Crystal record: Nb6ZnSn (Pm-3)

This crystal was derived from Nb6InSn (Pm-3; itself made from Nb3Sn by substitution) by replacing In by Zn.

We optimised the atoms and lattice with plane-wave PBE in Quantum ESPRESSO, keeping the symmetry. For comparison we relaxed it with the machine-learned potential MACE-MPA-0.

Computing times, on virtual CPUs of a shared server
Method | k-points | One run
PBE (Quantum ESPRESSO) | 7×7×7 | 91 s on 4 CPUs
MACE-MPA-0 | n/a | under 1 s on 1 CPU
One run is the wall time to compute the 8-atom cell from scratch, at fixed geometry with those k-points, plus any analysis of its bands, orbitals and charges, which differs between methods.

The density of states is a broadened average over interpolated bands, and can be 20% or more from the value at the Fermi level itself. A review of the runs doubts the density of states, as the k-mesh, or the interpolation on it, may be too coarse.

Property | Method and value
Formation energy (eV/atom) | PBE gives −0.052, MACE-MPA-0 gives −0.070
Volume per atom (Å³) | PBE gives 18.12, MACE-MPA-0 gives 18.21
Bulk modulus (GPa) | MACE-MPA-0 gives 114
Density of states at E_F (states/eV per atom) | PBE gives 1.53

It has no band gap in PBE, and the states at the Fermi level are mainly Nb d.

At 0 K, MACE-MPA-0 finds no imaginary vibration in a supercell of 64 atoms.

The crystal is cubic (Pm-3). Its primitive cell in fractional coordinates:
a, b, c = 5.253, 5.253, 5.253 Å; α, β, γ = 90°, 90°, 90°
Nb 0.246 0.5 0
Nb 0.754 0.5 0
Nb 0 0.246 0.5
Nb 0 0.754 0.5
Nb 0.5 0 0.246
Nb 0.5 0 0.754
Zn 0 0 0
Sn 0.5 0.5 0.5